Relaxed structures from a DFT study of interstitial As in GeSi (F-43m)

They can include metastable forms and reference structures, such as a clean host or a free molecule. Learned potentials proposed many of the starting structures, and made any amorphous part.

A periodic cell (AsGe27Si27, charge -3), relaxed in r2SCAN:
55
Lattice="-8.3202 0 8.3202 0 8.3202 8.3202 -8.3202 8.3202 0" pbc="T T T"
Ge -2.747 0.056 2.748
Ge -5.55 2.829 2.722
Ge -5.57 8.269 2.765
Si -4.128 4.184 4.13
Si -6.968 6.85 4.078
Si -9.661 9.747 4.157
Si -4.769 9.217 4.765
Ge -5.527 0.056 5.522
Ge -11.064 5.584 5.532
Ge -5.519 5.557 5.533
Ge -8.306 8.255 5.476
Ge -2.766 8.276 5.566
Ge -11.043 11.145 5.552
Si -6.448 9.332 6.445
Ge -6.467 11.633 6.487
Si -6.918 4.177 6.925
Si -9.695 6.979 6.912
Si -12.447 9.748 6.925
Si -4.063 6.852 6.981
Si -9.625 12.52 6.952
Ge -8.203 11.023 8.207
Ge -8.3 0.048 8.299
Ge -13.801 5.623 8.314
Ge -8.299 5.59 8.307
Ge -5.474 8.259 8.308
Ge -11.04 8.374 8.322
Ge -13.822 11.136 8.337
Ge -11.034 13.825 8.329
Si -9.653 9.825 9.638
Si -6.948 12.52 9.617
Si -9.684 4.189 9.692
Si -12.452 7.018 9.695
Si -6.91 6.984 9.703
Si -15.22 9.741 9.719
Si -4.154 9.749 9.663
Si -12.395 12.502 9.731
Si -9.681 15.286 9.69
Ge -8.328 8.38 11.034
Ge -8.313 13.825 11.041
Ge -11.071 5.6 11.066
Ge -5.534 5.582 11.076
Ge -11.062 11.016 11.072
Ge -16.568 11.146 11.126
Si -9.706 7.022 12.445
Si -6.927 9.752 12.442
Si -9.722 12.507 12.396
Si -12.452 15.312 12.456
Si -15.141 12.491 12.56
As -12.755 11.428 12.777
Ge -8.334 5.632 13.796
Ge -8.331 11.138 13.825
Si -12.539 12.486 15.137
Si -9.717 9.742 15.22
Si -15.237 15.307 15.23
Ge -11.116 11.147 16.577

A periodic cell (AsGe27Si27, charge -1), relaxed in r2SCAN:
55
Lattice="-8.3202 0 8.3202 0 8.3202 8.3202 -8.3202 8.3202 0" pbc="T T T"
Ge -2.736 2.74 0.009
Ge -5.528 8.253 2.798
Ge -0.801 3.288 3.589
Si -4.113 4.134 4.128
Si -6.908 6.853 4.156
Si -9.719 9.488 4.165
Ge -5.514 5.471 5.529
Ge -2.756 8.283 5.534
Ge -11.048 11.022 5.494
Ge -5.545 11.057 5.514
Ge -8.278 8.225 5.554
Si -12.405 9.658 6.849
Si -6.901 4.111 6.942
Si -9.691 6.903 6.931
Si -4.134 6.88 6.913
Si -6.911 9.665 6.906
Si -9.669 12.446 6.87
Ge -13.748 11.001 8.2
Ge -8.32 5.527 8.306
Ge -11.081 8.287 8.297
Ge -5.518 8.277 8.294
Ge -8.304 11.053 8.283
Ge -11.063 13.785 8.282
Ge -8.34 16.574 8.303
Si -15.085 9.495 9.548
Si -9.712 4.165 9.722
Si -12.496 6.946 9.687
Si -6.909 6.92 9.688
Si -9.692 9.678 9.681
Si -4.133 9.667 9.689
Si -12.48 12.429 9.666
Si -6.909 12.436 9.68
Si -9.698 15.171 9.676
As -7.303 3.253 10.085
Ge -11.129 5.589 11.033
Ge -11.099 16.539 11.045
Ge -8.302 8.298 11.073
Ge -11.088 11.055 11.066
Ge -5.514 11.056 11.079
Ge -13.837 13.845 11.087
Ge -8.302 13.805 11.076
Si -9.693 6.917 12.46
Si -12.467 9.676 12.467
Si -6.91 9.678 12.464
Si -9.697 12.435 12.472
Si -15.245 12.479 12.476
Si -12.471 15.222 12.46
Ge -13.845 16.603 13.847
Ge -8.292 11.055 13.864
Ge -11.075 13.841 13.85
Ge -16.581 13.899 13.879
Si -9.691 9.681 15.247
Si -12.461 12.458 15.24
Si -15.237 15.265 15.258
Ge -13.854 13.847 16.622

A periodic cell (AsGe27Si27, charge +1), relaxed in r2SCAN:
55
Lattice="-8.3202 0 8.3202 0 8.3202 8.3202 -8.3202 8.3202 0" pbc="T T T"
Ge -2.807 2.807 0.009
As -7.709 9.124 2.166
Ge -2.772 0.035 2.769
Ge -5.546 2.795 2.78
Ge -8.312 5.548 2.764
Ge -0.113 2.997 2.886
Ge -5.418 8.239 2.988
Si -4.161 4.196 4.147
Si -6.954 6.886 4.233
Si -9.714 9.747 4.168
Ge -5.515 0.056 5.528
Ge -8.32 2.799 5.533
Ge -2.741 2.82 5.508
Ge -11.094 5.59 5.544
Ge -8.32 8.353 5.55
Ge -5.55 5.513 5.583
Ge -2.785 8.298 5.564
Ge -5.558 11.13 5.581
Si -9.699 6.976 6.924
Si -6.938 9.728 6.947
Si -12.424 9.795 6.871
Si -9.699 12.508 6.929
Si -6.963 4.163 6.954
Si -4.18 6.932 6.957
Ge -0.19 8.21 8.178
Ge -5.468 2.86 8.274
Ge -8.323 5.582 8.314
Ge -5.554 8.334 8.328
Ge -11.072 8.381 8.279
Ge -8.328 11.113 8.316
Ge -11.121 13.837 8.324
Ge -5.569 13.857 8.32
Si -14.295 8.927 8.776
Si -12.513 7.011 9.624
Si -9.754 4.239 9.664
Si -6.941 6.959 9.714
Si -9.7 9.733 9.708
Si -4.175 9.729 9.712
Si -12.479 12.498 9.745
Si -6.938 12.479 9.706
Si -9.772 15.21 9.723
Ge -11.144 5.611 11.06
Ge -5.536 5.587 11.096
Ge -8.327 8.337 11.098
Ge -11.07 11.122 11.099
Si -9.713 6.949 12.473
Si -6.937 9.732 12.473
Si -12.448 9.805 12.535
Si -9.706 12.522 12.487
Si -15.209 12.553 12.514
Si -12.47 15.302 12.471
Ge -8.307 5.582 13.886
Si -9.748 9.795 15.232
Si -15.201 15.298 15.24
Si -12.479 12.527 15.251

A periodic cell (AsGe27Si27, charge -2, atomic moments summing to 0.5 μB), relaxed in r2SCAN:
55
Lattice="-8.3202 0 8.3202 0 8.3202 8.3202 -8.3202 8.3202 0" pbc="T T T"
Ge -2.74 0.045 2.737
Ge -5.541 2.823 2.728
Ge -5.581 8.274 2.761
Si -4.128 4.184 4.134
Si -6.969 6.851 4.08
Si -9.669 9.74 4.151
Si -4.788 9.223 4.774
Ge -5.525 0.053 5.521
Ge -11.041 5.602 5.514
Ge -5.519 5.558 5.531
Ge -8.315 8.256 5.471
Ge -11.045 11.138 5.545
Ge -2.766 8.28 5.575
Si -6.475 9.342 6.464
Ge -6.478 11.684 6.495
Si -6.915 4.178 6.918
Si -9.691 6.984 6.921
Si -12.443 9.743 6.918
Si -4.067 6.851 6.981
Si -9.62 12.486 6.958
Ge -8.21 10.987 8.23
Ge -8.303 0.044 8.296
Ge -13.819 5.622 8.336
Ge -8.295 5.587 8.297
Ge -5.47 8.265 8.313
Ge -11.046 8.373 8.321
Ge -13.821 11.13 8.321
Ge -11.024 13.818 8.322
Si -6.949 12.495 9.624
Si -9.68 4.2 9.687
Si -12.443 7.016 9.701
Si -6.92 6.987 9.692
Si -15.223 9.739 9.702
Si -4.149 9.746 9.669
Si -9.669 9.811 9.661
Si -12.395 12.499 9.713
Si -9.676 15.277 9.681
Ge -5.516 5.601 11.044
Ge -8.323 8.374 11.043
Ge -8.311 13.824 11.032
Ge -11.071 5.592 11.071
Ge -11.082 11.014 11.091
Ge -16.581 11.132 11.108
Si -9.701 7.013 12.444
Si -6.92 9.747 12.441
Si -9.71 12.506 12.393
Si -15.155 12.517 12.506
Si -12.451 15.315 12.452
As -12.793 11.471 12.814
Ge -8.335 5.621 13.824
Ge -8.32 11.136 13.821
Si -9.705 9.744 15.217
Si -12.497 12.527 15.163
Si -15.23 15.308 15.232
Ge -11.102 11.138 16.586

A periodic cell (AsGe27Si27, atomic moments summing to 0.5 μB), relaxed in r2SCAN:
55
Lattice="-8.3202 0 8.3202 0 8.3202 8.3202 -8.3202 8.3202 0" pbc="T T T"
As -7.894 9.179 2.34
Ge -2.776 0.035 2.783
Ge -5.543 2.794 2.772
Ge -2.753 5.514 2.775
Ge -8.304 5.571 2.754
Ge -0.19 3.014 2.968
Si -6.932 6.98 4.145
Si -4.155 4.161 4.174
Si -9.796 9.762 4.251
Ge -8.306 2.808 5.519
Ge -11.089 5.586 5.539
Ge -5.549 5.579 5.512
Ge -8.321 13.831 5.527
Ge -5.552 0.019 5.551
Ge -8.328 8.356 5.55
Ge -11.171 11.078 5.628
Si -6.955 4.236 6.896
Si -4.158 6.941 6.93
Si -9.711 6.982 6.934
Si -6.936 9.729 6.936
Si -9.721 12.483 6.929
Si -12.558 9.726 7.008
Ge -5.526 2.977 8.306
Ge -8.323 5.591 8.309
Ge -11.098 8.338 8.321
Ge -5.535 8.34 8.309
Ge -8.319 11.116 8.316
Ge -11.063 13.898 8.324
Si -14.495 9.175 8.939
Si -9.722 4.201 9.659
Si -12.4 6.866 9.685
Si -6.928 6.969 9.698
Si -9.699 9.725 9.695
Si -4.161 9.728 9.709
Si -6.925 12.495 9.698
Si -12.442 12.561 9.731
Si -9.697 15.298 9.704
Ge -5.538 5.595 11.096
Ge -13.694 8.228 11.121
Ge -8.318 8.338 11.089
Ge -11.067 11.128 11.078
Si -9.688 6.928 12.463
Si -6.925 9.725 12.472
Si -12.443 9.751 12.466
Si -15.203 12.524 12.497
Si -9.697 12.53 12.468
Si -12.484 15.303 12.483
Ge -11.082 8.305 13.853
Ge -13.857 11.089 13.861
Si -9.695 9.751 15.213
Si -12.457 12.487 15.231
Si -15.233 15.189 15.175
Ge -8.355 8.222 16.463
Ge -11.086 11.089 16.63
Ge -13.849 13.847 16.621

A periodic cell (AsGe27Si27, atomic moments summing to 0.5 μB), relaxed in r2SCAN:
55
Lattice="-8.3202 0 8.3202 0 8.3202 8.3202 -8.3202 8.3202 0" pbc="T T T"
Ge -5.542 5.498 0.046
Ge -0.881 0.585 0.896
Ge -2.781 5.524 2.779
Ge -5.555 8.287 2.772
Si -9.703 9.679 4.139
Si -4.158 4.126 4.161
Si -6.934 6.913 4.165
Ge -5.543 5.518 5.542
Ge -0.054 5.497 5.542
Ge -8.322 8.3 5.544
Ge -11.094 11.035 5.536
Ge -2.773 8.284 5.556
Ge -5.552 11.088 5.557
Si -6.934 4.163 6.938
Si -9.711 6.922 6.93
Si -4.167 6.911 6.935
Si -12.493 9.679 6.925
Si -6.928 9.686 6.933
Si -9.723 12.421 6.929
As -7.406 0.526 7.401
Ge -11.128 2.809 8.319
Ge -8.319 5.546 8.322
Ge -11.1 8.301 8.315
Ge -5.539 8.301 8.327
Ge -13.844 11.105 8.331
Ge -8.322 11.056 8.322
Ge -11.126 13.795 8.287
Si -9.701 4.17 9.713
Si -12.479 6.921 9.71
Si -6.929 6.923 9.712
Si -9.717 9.689 9.714
Si -4.139 9.679 9.713
Si -6.93 12.426 9.72
Si -12.487 12.475 9.714
Si -15.237 9.751 9.759
Si -9.772 15.058 9.756
Ge -8.319 8.301 11.097
Ge -5.535 11.042 11.095
Ge -16.624 11.14 11.147
Ge -11.096 11.087 11.095
Ge -13.872 13.847 11.098
Ge -8.29 13.807 11.117
Ge -11.106 16.57 11.113
Si -9.713 6.92 12.477
Si -12.483 9.711 12.484
Si -6.927 9.683 12.486
Si -15.251 12.504 12.51
Si -9.715 12.479 12.483
Si -12.461 15.212 12.46
Ge -8.327 11.114 13.84
Ge -13.802 16.584 13.795
Ge -11.097 13.845 13.874
Si -15.13 15.059 15.121
Si -9.74 9.732 15.231
Si -12.497 12.491 15.26

A periodic cell (AsGe27Si27, charge -1), relaxed in r2SCAN:
55
Lattice="-8.3202 0 8.3202 0 8.3202 8.3202 -8.3202 8.3202 0" pbc="T T T"
Ge -8.302 5.521 2.789
Si -4.168 4.135 4.129
Si -9.681 9.694 4.14
Si -6.898 6.934 4.155
As -7.202 3.249 4.63
Ge -2.771 2.751 5.511
Ge -2.76 8.245 5.507
Ge -8.299 8.309 5.534
Ge -8.301 13.819 5.531
Ge -5.498 5.565 5.565
Ge -9.076 3.277 6.344
Si -9.689 6.93 6.923
Si -4.129 6.935 6.931
Si -12.461 9.692 6.921
Si -6.904 9.693 6.915
Si -9.701 12.448 6.918
Si -6.899 4.183 6.955
Ge -8.248 5.602 8.342
Ge -11.066 8.306 8.311
Ge -5.515 8.31 8.309
Ge -13.856 11.065 8.306
Ge -8.291 11.073 8.306
Ge -5.511 13.803 8.314
Ge -11.06 13.858 8.313
Ge -8.259 16.555 8.337
Si -4.069 9.68 9.63
Si -9.66 4.157 9.65
Si -12.446 6.897 9.687
Si -6.907 6.97 9.721
Si -15.227 9.683 9.7
Si -9.679 9.703 9.704
Si -6.903 12.442 9.711
Si -12.449 12.47 9.698
Si -9.667 15.226 9.723
Ge -5.422 11.024 10.969
Ge -11.06 5.484 11.062
Ge -13.829 8.289 11.076
Ge -8.325 8.284 11.088
Ge -16.622 11.081 11.066
Ge -11.047 11.076 11.114
Ge -13.845 13.862 11.075
Ge -11.065 16.62 11.075
Si -6.732 9.508 12.325
Si -9.689 6.873 12.451
Si -12.449 9.685 12.475
Si -15.22 12.457 12.458
Si -9.715 12.501 12.524
Si -12.484 15.277 12.46
Ge -11.123 13.931 13.811
Ge -13.828 11.08 13.86
Ge -13.832 16.576 13.893
Si -12.426 12.479 15.226
Si -15.217 15.181 15.249
Si -9.717 9.508 15.288
Ge -11.038 11.053 16.597

A periodic cell (AsGe27Si27, charge -1), relaxed in r2SCAN:
55
Lattice="-8.3202 0 8.3202 0 8.3202 8.3202 -8.3202 8.3202 0" pbc="T T T"
Ge -2.732 0.234 2.715
Ge -5.538 8.303 2.784
Ge -8.363 5.48 3.02
Si -4.154 4.179 4.137
Si -6.942 6.98 4.21
Si -9.67 9.823 4.182
Ge -5.372 0.023 5.363
Ge -11.06 5.579 5.538
Ge -8.29 2.709 5.587
Ge -2.719 2.879 5.585
Ge -5.541 5.545 5.554
Ge -2.753 8.302 5.568
Ge -8.306 8.4 5.561
Si -6.93 4.158 6.943
Si -9.685 6.984 6.927
Si -12.446 9.741 6.884
Si -6.938 9.812 6.944
Si -4.191 6.974 6.955
Si -9.685 12.675 6.981
Ge -8.043 0.19 8.08
Ge -11.068 2.824 8.291
Ge -3.012 5.435 8.347
Ge -13.815 5.624 8.267
Ge -8.296 5.584 8.309
Ge -11.068 8.375 8.312
Ge -5.554 8.397 8.309
Ge -13.901 11.021 8.302
Ge -8.336 11.188 8.319
As -8.646 14.655 8.533
Si -7.052 12.745 9.641
Si -9.68 4.2 9.695
Si -12.441 6.977 9.693
Si -6.914 6.984 9.695
Si -15.231 9.714 9.743
Si -9.691 9.77 9.699
Si -4.199 9.843 9.674
Si -12.608 12.367 9.729
Si -10.287 14.82 10.277
Ge -5.63 11.248 10.999
Ge -8.277 2.824 11.083
Ge -11.072 5.575 11.088
Ge -5.519 5.575 11.063
Ge -8.3 8.376 11.077
Ge -11.1 11.092 11.124
Si -12.309 15.269 12.314
Si -6.878 9.762 12.438
Si -15.212 12.541 12.443
Si -9.677 6.977 12.456
Si -12.476 9.696 12.506
Si -9.713 12.386 12.623
Ge -8.266 5.605 13.823
Ge -13.842 11.146 13.855
Si -15.063 15.346 15.063
Si -12.437 12.542 15.23
Si -9.71 9.713 15.26

A periodic cell (AsGe64Si64, charge -1), relaxed in r2SCAN:
129
Lattice="-11.0936 0 11.0936 0 11.0936 11.0936 -11.0936 11.0936 0" pbc="T T T"
Ge -2.743 2.755 0.034
Ge -5.536 2.774 2.778
Ge -8.311 5.539 2.776
Ge -8.291 11.023 2.786
Ge -0.811 3.296 3.582
Si -4.135 4.158 4.153
Si -6.919 6.929 4.157
Si -9.7 9.662 4.162
Si -12.585 12.308 4.26
Ge -5.532 5.537 5.535
Ge -5.554 11.104 5.548
Ge -8.353 13.849 5.513
Ge -8.311 2.768 5.553
Ge -11.089 5.536 5.553
Ge -8.313 8.293 5.553
Ge -11.076 11.03 5.566
Ge -13.918 13.818 5.593
Si -6.923 4.165 6.929
Si -9.706 6.924 6.944
Si -4.155 6.93 6.927
Si -12.479 9.677 6.942
Si -6.932 9.699 6.929
Si -9.715 12.468 6.923
Si -12.475 15.248 6.903
Si -15.276 12.457 6.957
Ge -11.076 2.766 8.331
Ge -5.513 2.782 8.288
Ge -13.858 5.544 8.331
Ge -8.325 5.532 8.324
Ge -11.096 8.315 8.325
Ge -5.545 8.313 8.317
Ge -13.864 11.081 8.318
Ge -8.318 11.093 8.313
Ge -2.773 11.102 8.33
Ge -11.099 13.866 8.304
Ge -13.855 16.63 8.302
Si -17.922 12.428 9.603
Si -9.684 4.133 9.726
Si -12.477 6.946 9.706
Si -6.932 6.925 9.702
Si -15.239 9.689 9.7
Si -9.699 9.703 9.701
Si -4.156 9.698 9.706
Si -12.478 12.477 9.696
Si -6.929 12.477 9.704
Si -9.708 15.249 9.692
Si -15.248 15.259 9.696
Si -12.477 18.021 9.691
Ge -19.267 13.791 10.948
Ge -16.632 5.551 11.098
Ge -11.103 5.557 11.089
Ge -13.864 8.326 11.09
Ge -8.319 8.314 11.092
Ge -16.62 11.07 11.081
Ge -11.09 11.093 11.085
Ge -5.54 11.09 11.094
Ge -13.872 13.86 11.081
Ge -8.318 13.868 11.087
Ge -16.643 16.629 11.094
Ge -11.093 16.635 11.084
Ge -13.871 19.387 11.086
Ge -8.312 19.395 11.084
Ge -11.106 22.12 11.065
Si -20.595 12.262 12.278
Si -12.512 4.198 12.52
Si -9.705 6.941 12.48
Si -15.295 6.994 12.471
Si -18.016 9.685 12.468
Si -12.476 9.708 12.478
Si -6.929 9.701 12.476
Si -15.254 12.472 12.474
Si -9.703 12.479 12.475
Si -4.154 12.468 12.489
Si -18.042 15.227 12.456
Si -12.482 15.245 12.47
Si -6.924 15.248 12.478
Si -15.263 18.018 12.477
Si -9.697 18.01 12.473
Si -12.48 20.756 12.473
As -10.114 3.234 12.899
Ge -13.924 5.625 13.833
Ge -13.889 22.121 13.846
Ge -16.653 8.341 13.866
Ge -11.096 8.322 13.868
Ge -13.869 11.089 13.866
Ge -8.315 11.092 13.864
Ge -16.65 13.86 13.851
Ge -11.093 13.866 13.864
Ge -13.873 16.629 13.86
Ge -19.401 16.654 13.876
Ge -16.64 19.409 13.869
Ge -11.091 19.383 13.865
Si -9.706 9.706 15.249
Si -18.038 12.473 15.236
Si -15.265 15.243 15.247
Si -12.485 6.94 15.257
Si -15.261 9.713 15.26
Si -12.48 12.477 15.253
Si -6.928 12.479 15.25
Si -9.699 15.243 15.256
Si -20.833 15.29 15.275
Si -18.022 18.043 15.25
Si -12.482 18.005 15.255
Si -15.263 20.774 15.255
Ge -13.865 8.326 16.637
Ge -8.316 8.325 16.638
Ge -11.094 11.088 16.641
Ge -13.866 13.869 16.64
Ge -16.649 16.64 16.631
Ge -13.869 19.392 16.642
Ge -16.641 22.179 16.638
Ge -22.153 16.714 16.69
Si -12.486 9.712 18.033
Si -15.256 12.486 18.032
Si -9.702 12.47 18.027
Si -18.05 15.247 18.001
Si -12.473 15.242 18.039
Si -15.255 18.005 18.03
Si -18.021 20.785 18.012
Si -20.794 18.087 18.065
Ge -11.092 8.343 19.427
Ge -16.644 13.88 19.415
Ge -19.419 16.646 19.402
Ge -16.638 19.403 19.41
Ge -19.402 22.165 19.395
Si -12.464 12.476 20.812
Si -15.231 15.245 20.823
Si -18.02 18.007 20.792
Si -20.789 20.781 20.79

A periodic cell (AsGe64Si64, charge +1), relaxed in r2SCAN:
129
Lattice="-11.0936 0 11.0936 0 11.0936 11.0936 -11.0936 11.0936 0" pbc="T T T"
Ge -2.796 2.793 0.009
Ge -5.546 5.551 0.003
As -10.457 11.849 2.137
Ge -2.79 0.021 2.79
Ge -5.55 2.783 2.77
Ge -8.314 5.551 2.776
Ge -0.117 2.938 2.893
Ge -8.192 10.953 2.99
Si -6.93 6.958 4.142
Si -4.166 4.17 4.155
Si -9.748 9.636 4.246
Si -12.532 12.518 4.213
Ge -5.543 0.013 5.538
Ge -8.309 2.788 5.54
Ge -11.087 5.545 5.545
Ge -5.54 5.58 5.522
Ge -13.863 8.326 5.543
Ge -2.801 2.801 5.573
Ge -8.314 8.281 5.59
Ge -11.111 11.112 5.566
Ge -5.54 11.091 5.557
Ge -8.327 13.889 5.574
Si -6.917 4.187 6.904
Si -4.154 6.949 6.926
Si -12.481 9.706 6.94
Si -6.939 9.71 6.937
Si -15.235 12.48 6.916
Si -9.707 12.483 6.943
Si -12.476 15.26 6.939
Si -9.708 6.908 6.956
Ge -5.471 2.824 8.24
Ge -8.271 0.044 8.275
Ge -11.079 2.781 8.299
Ge -8.307 5.537 8.325
Ge -13.861 5.554 8.316
Ge -2.752 5.576 8.312
Ge -16.635 8.327 8.316
Ge -11.085 8.325 8.318
Ge -5.544 8.33 8.314
Ge -13.858 11.105 8.316
Ge -8.318 11.098 8.325
Ge -2.78 11.086 8.315
Ge -11.09 13.874 8.324
Ge -5.547 13.872 8.322
Si -17.923 12.554 9.6
Si -9.712 4.165 9.695
Si -12.474 6.942 9.698
Si -6.928 6.939 9.7
Si -15.23 9.704 9.693
Si -9.701 9.708 9.708
Si -4.165 9.707 9.711
Si -12.476 12.488 9.707
Si -6.931 12.484 9.709
Si -15.227 15.277 9.689
Si -9.703 15.258 9.708
Si -12.465 18.047 9.702
Ge -8.215 2.843 10.996
Ge -0.202 10.941 10.954
Ge -16.595 11.142 11.038
Ge -5.549 5.541 11.079
Ge -11.082 5.563 11.085
Ge -13.859 8.321 11.094
Ge -8.314 8.322 11.089
Ge -2.815 8.281 11.087
Ge -11.087 11.101 11.088
Ge -5.549 11.095 11.095
Ge -13.861 13.882 11.084
Ge -8.32 13.869 11.093
Ge -11.096 16.644 11.086
Ge -8.317 19.388 11.084
Si -19.841 11.69 11.54
Si -18.031 9.762 12.392
Si -12.508 4.212 12.452
Si -9.705 6.946 12.479
Si -15.266 6.954 12.475
Si -12.474 9.715 12.472
Si -6.934 9.708 12.478
Si -15.229 12.487 12.475
Si -9.704 12.484 12.479
Si -4.17 12.484 12.481
Si -18.007 15.262 12.485
Si -12.476 15.258 12.475
Si -6.936 15.258 12.477
Si -15.274 18.003 12.481
Si -9.701 18.011 12.474
Si -12.562 20.733 12.517
Ge -16.651 8.362 13.846
Ge -13.884 5.575 13.872
Ge -8.306 5.564 13.855
Ge -11.093 8.332 13.864
Ge -5.542 8.326 13.86
Ge -13.856 11.097 13.866
Ge -8.316 11.1 13.862
Ge -16.614 13.879 13.855
Ge -11.088 13.876 13.861
Ge -13.864 16.64 13.862
Ge -11.091 19.388 13.862
Si -15.254 9.72 15.244
Si -9.701 9.713 15.247
Si -12.474 12.49 15.247
Si -6.933 12.488 15.247
Si -9.701 15.256 15.249
Si -18.016 18.037 15.25
Si -12.479 6.949 15.25
Si -17.99 12.547 15.296
Si -20.767 15.305 15.28
Si -15.242 15.26 15.258
Si -12.482 18.019 15.258
Si -15.258 20.803 15.256
Ge -13.867 8.336 16.633
Ge -8.32 8.323 16.633
Ge -11.093 11.098 16.628
Ge -13.861 13.867 16.641
Ge -16.635 16.647 16.636
Ge -11.1 5.57 16.652
Si -12.476 9.717 18.018
Si -15.252 12.49 18.03
Si -9.701 12.487 18
Si -18.017 15.271 18.034
Si -12.479 15.261 18.022
Si -20.795 18.041 18.031
Si -15.249 18.032 18.023
Si -18.012 20.798 18.006
Ge -11.082 8.348 19.408
Ge -19.415 16.646 19.414
Si -12.518 12.541 20.768
Si -15.257 15.269 20.792
Si -18.015 18.021 20.791
Si -20.726 20.831 20.781

A periodic cell (AsGe64Si64, atomic moments summing to 0.5 μB), relaxed in r2SCAN:
129
Lattice="-11.0936 0 11.0936 0 11.0936 11.0936 -11.0936 11.0936 0" pbc="T T T"
As -10.769 12.056 2.443
Ge -2.791 0.027 2.807
Ge -5.551 2.776 2.779
Ge -2.8 5.558 2.784
Ge -5.492 8.244 2.781
Ge -11.082 8.335 2.764
Ge -0.332 3.102 3.106
Si -9.716 9.757 4.137
Si -4.191 4.173 4.18
Si -6.949 6.937 4.166
Si -12.663 12.551 4.343
Ge -11.091 5.55 5.54
Ge -8.341 8.343 5.534
Ge -2.775 8.315 5.547
Ge -5.548 11.082 5.539
Ge -8.327 13.832 5.529
Ge -5.573 5.56 5.558
Ge -11.127 11.121 5.563
Ge -11.103 16.648 5.573
Ge -2.914 2.817 5.69
Si -6.941 4.154 6.941
Si -9.704 6.94 6.923
Si -4.165 6.934 6.939
Si -12.483 9.7 6.942
Si -6.939 9.703 6.929
Si -9.716 12.476 6.942
Si -15.318 12.46 6.999
Si -12.5 15.267 6.968
Ge -8.323 5.559 8.313
Ge -2.786 5.56 8.349
Ge -11.093 8.313 8.319
Ge -5.548 8.326 8.322
Ge -13.868 11.087 8.327
Ge -8.322 11.089 8.319
Ge -2.758 11.079 8.323
Ge -5.537 13.843 8.314
Ge -16.661 13.862 8.341
Ge -11.097 13.869 8.325
Ge -8.311 16.601 8.3
Ge -11.099 19.338 8.265
Si -9.724 4.18 9.686
Si -12.478 6.928 9.702
Si -6.933 6.936 9.707
Si -15.245 9.691 9.7
Si -9.707 9.701 9.704
Si -4.155 9.703 9.712
Si -18.018 12.48 9.7
Si -12.48 12.477 9.708
Si -6.93 12.469 9.705
Si -15.262 15.246 9.715
Si -9.706 15.247 9.71
Si -12.485 18.031 9.723
Ge -8.247 2.872 11.023
Ge -11.094 5.551 11.097
Ge -5.54 5.559 11.097
Ge -13.864 8.307 11.095
Ge -8.321 8.319 11.095
Ge -16.625 11.081 11.081
Ge -11.092 11.088 11.091
Ge -5.543 11.09 11.096
Ge -2.753 13.831 11.102
Ge -13.864 13.865 11.095
Ge -8.318 13.857 11.091
Ge -11.092 16.638 11.094
Ge -5.528 16.606 11.085
Ge -13.854 19.436 11.115
Ge -8.293 19.357 11.069
Si -20.255 12.031 11.939
Si -17.905 9.573 12.436
Si -12.539 4.216 12.462
Si -15.239 6.901 12.471
Si -9.708 6.934 12.481
Si -12.477 9.699 12.476
Si -6.93 9.702 12.48
Si -15.243 12.466 12.473
Si -9.705 12.473 12.48
Si -4.168 12.478 12.49
Si -12.476 15.249 12.482
Si -6.935 15.246 12.478
Si -18.002 15.271 12.499
Si -15.243 18.033 12.479
Si -9.704 18.02 12.479
Si -12.457 20.849 12.492
Ge -19.208 10.934 13.839
Ge -8.322 5.55 13.865
Ge -11.096 8.315 13.869
Ge -13.864 11.081 13.866
Ge -8.318 11.087 13.867
Ge -16.616 13.866 13.858
Ge -11.092 13.858 13.867
Ge -13.86 16.644 13.865
Ge -8.318 16.636 13.866
Ge -16.639 19.408 13.868
Si -15.251 9.691 15.247
Si -18.005 12.477 15.225
Si -12.468 18.035 15.242
Si -12.481 6.928 15.256
Si -9.702 9.695 15.253
Si -12.478 12.469 15.252
Si -6.936 12.478 15.254
Si -9.707 15.25 15.251
Si -20.779 15.308 15.312
Si -15.239 15.251 15.252
Si -18.021 18.019 15.251
Si -15.261 20.792 15.258
Ge -11.091 11.081 16.637
Ge -5.553 11.088 16.641
Ge -13.863 13.856 16.64
Ge -8.322 13.865 16.639
Ge -16.637 16.627 16.637
Ge -19.411 19.399 16.639
Ge -13.864 19.408 16.639
Si -12.471 9.689 18.022
Si -15.243 12.458 18.022
Si -9.7 12.466 18.018
Si -18.017 15.216 18.006
Si -12.476 15.252 18.016
Si -20.79 17.993 18.013
Si -15.245 18.011 18.022
Si -18.019 20.786 18.02
Ge -11.082 13.867 19.393
Ge -13.862 16.626 19.415
Ge -16.634 19.396 19.407
Ge -19.4 22.175 19.401
Si -20.755 20.666 20.681
Si -12.447 12.476 20.782
Si -15.233 15.217 20.796
Si -18.006 17.976 20.777
Ge -11.063 10.934 21.987
